Relaxed structures: TaPtSe4

In TaPtSe4, every Pt atom was replaced by Ti, Zr, Sn or Hf. Each began in the structure of TaPtSe4, and the atoms and the lattice relaxed within its symmetry.

TaPtSe4 (P-3m1), relaxed in r2SCAN+D3(BJ) (VASP):
{"group": "P-3m1", "cell": {"a": 3.605, "c": 11.86}, "sites": [["Pt", "1b", 0, 0, 0.5], ["Se", "2d", "1/3", "2/3", 0.1333], ["Se", "2d", "1/3", "2/3", 0.6152], ["Ta", "1a", 0, 0, 0]]}

TaTiSe4 (P-3m1), relaxed in r2SCAN+D3(BJ) (VASP):
{"group": "P-3m1", "cell": {"a": 3.511, "c": 12.293}, "sites": [["Se", "2d", "1/3", "2/3", 0.1319], ["Se", "2d", "1/3", "2/3", 0.6247], ["Ta", "1a", 0, 0, 0], ["Ti", "1b", 0, 0, 0.5]]}

ZrTaSe4 (P-3m1), relaxed in r2SCAN+D3(BJ) (VASP):
{"group": "P-3m1", "cell": {"a": 3.637, "c": 12.391}, "sites": [["Se", "2d", "1/3", "2/3", 0.1264], ["Se", "2d", "1/3", "2/3", 0.632], ["Ta", "1a", 0, 0, 0], ["Zr", "1b", 0, 0, 0.5]]}

ZrTaSe4 (P-3m1), relaxed in rev-vdW-DF2 (VASP):
{"group": "P-3m1", "cell": {"a": 3.615, "c": 12.343}, "sites": [["Se", "2d", "1/3", "2/3", 0.1296], ["Se", "2d", "1/3", "2/3", 0.6351], ["Ta", "1a", 0, 0, 0], ["Zr", "1b", 0, 0, 0.5]]}

TaSnSe4 (P-3m1), relaxed in r2SCAN+D3(BJ) (VASP):
{"group": "P-3m1", "cell": {"a": 3.667, "c": 12.441}, "sites": [["Se", "2d", "1/3", "2/3", 0.1249], ["Se", "2d", "1/3", "2/3", 0.6308], ["Sn", "1b", 0, 0, 0.5], ["Ta", "1a", 0, 0, 0]]}

TaSnSe4 (P-3m1), relaxed in rev-vdW-DF2 (VASP):
{"group": "P-3m1", "cell": {"a": 3.674, "c": 12.349}, "sites": [["Se", "2d", "1/3", "2/3", 0.1275], ["Se", "2d", "1/3", "2/3", 0.6347], ["Sn", "1b", 0, 0, 0.5], ["Ta", "1a", 0, 0, 0]]}

HfTaSe4 (P-3m1), relaxed in r2SCAN+D3(BJ) (VASP):
{"group": "P-3m1", "cell": {"a": 3.62, "c": 12.431}, "sites": [["Hf", "1b", 0, 0, 0.5], ["Se", "2d", "1/3", "2/3", 0.1265], ["Se", "2d", "1/3", "2/3", 0.6293], ["Ta", "1a", 0, 0, 0]]}

HfTaSe4 (P-3m1), held on the lattice of TaPtSe4, relaxed in r2SCAN+D3(BJ) (VASP):
{"group": "P-3m1", "cell": {"a": 3.605, "c": 11.86}, "sites": [["Hf", "1b", 0, 0, 0.5], ["Se", "2d", "1/3", "2/3", 0.1321], ["Se", "2d", "1/3", "2/3", 0.635], ["Ta", "1a", 0, 0, 0]]}

HfTaSe4 (P-3m1), held on the lattice of TaPtSe4, relaxed in rev-vdW-DF2 (VASP):
{"group": "P-3m1", "cell": {"a": 3.616, "c": 11.756}, "sites": [["Hf", "1b", 0, 0, 0.5], ["Se", "2d", "1/3", "2/3", 0.1348], ["Se", "2d", "1/3", "2/3", 0.6379], ["Ta", "1a", 0, 0, 0]]}
